Relaxed structures: Ba4TeSI2

The Te and I atoms of Ba4TeSI2 were arranged in different patterns on the sites that they share. All patterns used one cell of 16 atoms with 6 of these sites, and the atoms and the lattice relaxed.

Ba4TeSI2 (P2/m), relaxed in PBEsol (GPAW):
{"group": "P2/m", "cell": {"a": 8.238, "b": 4.709, "c": 8.422, "beta": 108.66}, "sites": [["Ba", "2m", 0.2798, 0, 0.7876], ["Ba", "2n", 0.2599, 0.5, 0.2241], ["I", "1f", 0, 0.5, 0.5], ["I", "1g", 0.5, 0, 0.5], ["S", "1e", 0.5, 0.5, 0], ["Te", "1a", 0, 0, 0]]}

Ba4TeSI2 (Cmmm), relaxed in r2SCAN (VASP):
{"group": "Cmmm", "cell": {"a": 9.686, "b": 13.674, "c": 4.819}, "sites": [["Ba", "4g", 0.2291, 0, 0], ["Ba", "4j", 0, 0.2381, 0.5], ["I", "4e", 0.25, 0.25, 0], ["S", "2d", 0, 0, 0.5], ["Te", "2c", 0, 0.5, 0.5]]}

Ba4TeSI2 (Cmmm), relaxed in PBEsol (GPAW):
{"group": "Cmmm", "cell": {"a": 9.549, "b": 13.468, "c": 4.745}, "sites": [["Ba", "4g", 0.2293, 0.5, 0], ["Ba", "4j", 0, 0.2616, 0.5], ["I", "4e", 0.25, 0.25, 0], ["S", "2c", 0, 0.5, 0.5], ["Te", "2d", 0, 0, 0.5]]}

Ba4TeSI2 (Imma), relaxed in PBEsol (GPAW):
{"group": "Imma", "cell": {"a": 9.386, "b": 13.518, "c": 9.723}, "sites": [["Ba", "4e", 0, 0.25, 0.0325], ["Ba", "4e", 0, 0.25, 0.4663], ["Ba", "8g", 0.25, 0.0176, 0.25], ["I", "4b", 0, 0, 0.5], ["I", "4d", 0.25, 0.25, 0.75], ["S", "4c", 0.25, 0.25, 0.25], ["Te", "4a", 0, 0, 0]]}

Ba4TeSI2 (P-1), relaxed in PBEsol (GPAW):
{"group": "P-1", "cell": {"a": 9.444, "b": 9.489, "c": 9.583, "alpha": 60.66, "beta": 60.59, "gamma": 60.26}, "sites": [["Ba", "2i", 0.2348, 0.2574, 0.7656], ["Ba", "2i", 0.2518, 0.7271, 0.7804], ["Ba", "2i", 0.2562, 0.2771, 0.2224], ["Ba", "2i", 0.2641, 0.7364, 0.2286], ["I", "1b", 0, 0, 0.5], ["I", "1d", 0.5, 0, 0], ["I", "1g", 0, 0.5, 0.5], ["I", "1h", 0.5, 0.5, 0.5], ["S", "1c", 0, 0.5, 0], ["S", "1e", 0.5, 0.5, 0], ["Te", "1a", 0, 0, 0], ["Te", "1f", 0.5, 0, 0.5]]}
